Relaxed structures: Tl2Ga2SSe3

Hydrostatic pressure was applied to Tl2Ga2SSe3. The atoms and the lattice relaxed at each pressure.

Tl2Ga2SSe3 (P3m1), at 0.5 GPa, relaxed in PBE+D3(BJ) (GPAW):
{"group": "P3m1", "cell": {"a": 3.899, "c": 15.898}, "sites": [["Ga", "1b", "1/3", "2/3", 0.4119], ["Ga", "1c", "2/3", "1/3", 0.086], ["S", "1a", 0, 0, 0.8402], ["Se", "1a", 0, 0, 0.1564], ["Se", "1c", "2/3", "1/3", 0.341], ["Se", "1c", "2/3", "1/3", 0.6673], ["Tl", "1b", "1/3", "2/3", 0.5764], ["Tl", "1c", "2/3", "1/3", 0.9208]]}

Tl2Ga2SSe3 (P3m1), at 1 GPa, relaxed in PBE+D3(BJ) (GPAW):
{"group": "P3m1", "cell": {"a": 3.885, "c": 15.781}, "sites": [["Ga", "1b", "1/3", "2/3", 0.4114], ["Ga", "1c", "2/3", "1/3", 0.0865], ["S", "1a", 0, 0, 0.8391], ["Se", "1a", 0, 0, 0.1576], ["Se", "1c", "2/3", "1/3", 0.3399], ["Se", "1c", "2/3", "1/3", 0.6684], ["Tl", "1b", "1/3", "2/3", 0.5767], ["Tl", "1c", "2/3", "1/3", 0.9206]]}

Tl2Ga2SSe3 (P3m1), at 1.5 GPa, relaxed in PBE+D3(BJ) (GPAW):
{"group": "P3m1", "cell": {"a": 3.871, "c": 15.682}, "sites": [["Ga", "1b", "1/3", "2/3", 0.411], ["Ga", "1c", "2/3", "1/3", 0.0868], ["S", "1a", 0, 0, 0.838], ["Se", "1a", 0, 0, 0.1586], ["Se", "1c", "2/3", "1/3", 0.339], ["Se", "1c", "2/3", "1/3", 0.6694], ["Tl", "1b", "1/3", "2/3", 0.5769], ["Tl", "1c", "2/3", "1/3", 0.9203]]}
